Relaxed structures: BeCu3S4

In BeCu3S4, every S atom was replaced by O or Te. Each began in the structure of BeCu3S4, and the atoms and the lattice relaxed within its symmetry.

BeCu3S4 (P-43m), relaxed in AM05 (VASP):
{"group": "P-43m", "cell": {"a": 5.063}, "sites": [["Be", "1b", 0.5, 0.5, 0.5], ["Cu", "3d", 0, 0, 0.5], ["S", "4e", 0.2629, 0.2629, 0.7371]]}

BeCu3S4 (P-43m), relaxed in N12 (VASP):
{"group": "P-43m", "cell": {"a": 5.054}, "sites": [["Be", "1b", 0.5, 0.5, 0.5], ["Cu", "3d", 0, 0, 0.5], ["S", "4e", 0.2649, 0.2649, 0.7351]]}

BeCu3S4 (P-43m), relaxed in r2SCAN+D3(BJ) (VASP):
{"group": "P-43m", "cell": {"a": 5.062}, "sites": [["Be", "1b", 0.5, 0.5, 0.5], ["Cu", "3d", 0, 0, 0.5], ["S", "4e", 0.2632, 0.2632, 0.7368]]}

BeCu3S4 (P-43m), relaxed in HSE06 (our DFT code):
{"group": "P-43m", "cell": {"a": 5.106}, "sites": [["Be", "1b", 0.5, 0.5, 0.5], ["Cu", "3d", 0, 0, 0.5], ["S", "4e", 0.2668, 0.2668, 0.7332]]}

BeCu3S4 (P-43m), relaxed in HSE03+SOC (our DFT code):
{"group": "P-43m", "cell": {"a": 5.11}, "sites": [["Be", "1b", 0.5, 0.5, 0.5], ["Cu", "3d", 0, 0, 0.5], ["S", "4e", 0.2667, 0.2667, 0.7333]]}

BeCu3O4 (P-43m), relaxed in PBEsol (our DFT code):
{"group": "P-43m", "cell": {"a": 4.276}, "sites": [["Be", "1b", 0.5, 0.5, 0.5], ["Cu", "3d", 0, 0, 0.5], ["O", "4e", 0.2803, 0.2803, 0.7197]]}

BeCu3O4 (P-43m), relaxed in AM05 (VASP):
{"group": "P-43m", "cell": {"a": 4.288}, "sites": [["Be", "1b", 0.5, 0.5, 0.5], ["Cu", "3d", 0, 0, 0.5], ["O", "4e", 0.2801, 0.2801, 0.7199]]}

BeCu3O4 (P-43m), relaxed in N12 (VASP):
{"group": "P-43m", "cell": {"a": 4.284}, "sites": [["Be", "1b", 0.5, 0.5, 0.5], ["Cu", "3d", 0, 0, 0.5], ["O", "4e", 0.2808, 0.2808, 0.7192]]}

BeCu3O4 (P-43m), relaxed in HSE06 (our DFT code):
{"group": "P-43m", "cell": {"a": 4.292}, "sites": [["Be", "1b", 0.5, 0.5, 0.5], ["Cu", "3d", 0, 0, 0.5], ["O", "4e", 0.2825, 0.2825, 0.7175]]}

BeCu3O4 (P-43m), relaxed in HSE03+SOC (our DFT code):
{"group": "P-43m", "cell": {"a": 4.296}, "sites": [["Be", "1b", 0.5, 0.5, 0.5], ["Cu", "3d", 0, 0, 0.5], ["O", "4e", 0.2824, 0.2824, 0.7176]]}

BeCu3Te4 (P-43m), relaxed in PBEsol (our DFT code):
{"group": "P-43m", "cell": {"a": 5.738}, "sites": [["Be", "1b", 0.5, 0.5, 0.5], ["Cu", "3d", 0, 0, 0.5], ["Te", "4e", 0.259, 0.259, 0.741]]}

BeCu3Te4 (P-43m), relaxed in AM05 (VASP):
{"group": "P-43m", "cell": {"a": 5.756}, "sites": [["Be", "1b", 0.5, 0.5, 0.5], ["Cu", "3d", 0, 0, 0.5], ["Te", "4e", 0.2591, 0.2591, 0.7409]]}

BeCu3Te4 (P-43m), relaxed in N12 (VASP):
{"group": "P-43m", "cell": {"a": 5.757}, "sites": [["Be", "1b", 0.5, 0.5, 0.5], ["Cu", "3d", 0, 0, 0.5], ["Te", "4e", 0.2614, 0.2614, 0.7386]]}

BeCu3Te4 (P-43m), relaxed in r2SCAN+D3(BJ) (VASP):
{"group": "P-43m", "cell": {"a": 5.755}, "sites": [["Be", "1b", 0.5, 0.5, 0.5], ["Cu", "3d", 0, 0, 0.5], ["Te", "4e", 0.2592, 0.2592, 0.7408]]}

BeCu3Te4 (P-43m), relaxed in HSE06 (our DFT code):
{"group": "P-43m", "cell": {"a": 5.8}, "sites": [["Be", "1b", 0.5, 0.5, 0.5], ["Cu", "3d", 0, 0, 0.5], ["Te", "4e", 0.262, 0.262, 0.738]]}

BeCu3Te4 (P-43m), relaxed in HSE03+SOC (our DFT code):
{"group": "P-43m", "cell": {"a": 5.811}, "sites": [["Be", "1b", 0.5, 0.5, 0.5], ["Cu", "3d", 0, 0, 0.5], ["Te", "4e", 0.2617, 0.2617, 0.7383]]}
